Crystal record: HfCr4C5 (R-3m)

HfCr4C5 was built from HfTa4C5 (R-3m; itself made from TaC by substitution) by replacing Ta by Cr.

Structure relaxed by PBEsol in a DFT program. Also run on that structure: r2SCAN. Relaxed separately: the machine-learned potential PET-OMat-S.

Computing times, on virtual CPUs of a shared Intel Xeon (Granite Rapids) server
Method | k-points | One run
PBEsol | 11×11×11 | 2.3 min on 4 CPUs
r2SCAN | 11×11×11 | 98 s on 4 CPUs
PET-OMat-S | n/a | under 1 s on 1 CPU
One run is the wall time to compute the 10-atom cell from scratch, at fixed geometry with those k-points, plus any analysis of its bands, orbitals and charges, which differs between methods.

The density of states is a broadened average over interpolated bands, and can be 20% or more from the value at the Fermi level itself. In a related crystal, the density of states at E_F still moved on a denser k-mesh. The formation energy's elemental references include diamond-cubic C. Bulk HfCr4C5 was computed with parallel spins. At its relaxed geometry under PBEsol, the lower of two antiparallel starts ends within 15 meV per magnetic atom, so the true order is left open.

data_HfCr4C5
_symmetry_space_group_name_H-M 'R-3m'
_symmetry_Int_Tables_number 166
_cell_length_a 2.972
_cell_length_b 2.972
_cell_length_c 35.454
_cell_angle_alpha 90
_cell_angle_beta 90
_cell_angle_gamma 120
loop_
_atom_site_label
_atom_site_fract_x
_atom_site_fract_y
_atom_site_fract_z
C1 0 0 0.2933
C2 0 0 0.1035
C3 0 0 0.5
Hf1 0 0 0
Cr1 0 0 0.4043
Cr2 0 0 0.1991

At 0 K, PET-OMat-S finds it unstable, with imaginary vibration in a supercell of 40 atoms (down to 63i cm⁻¹).

Property | PBEsol | PET-OMat-S | r2SCAN
Formation energy (eV/atom) | −0.066 | −0.030 | n/a
Spin moment per atom (μB) | 0.44 | n/a | 0.70
Volume per atom (Å³) | 9.04 | 9.25 | n/a
Bulk modulus (GPa) | n/a | 230 | n/a
Density of states at E_F (states/eV per atom) | 0.76 | n/a | 0.31

It has no band gap in PBEsol, and the states at the Fermi level are mainly Cr d.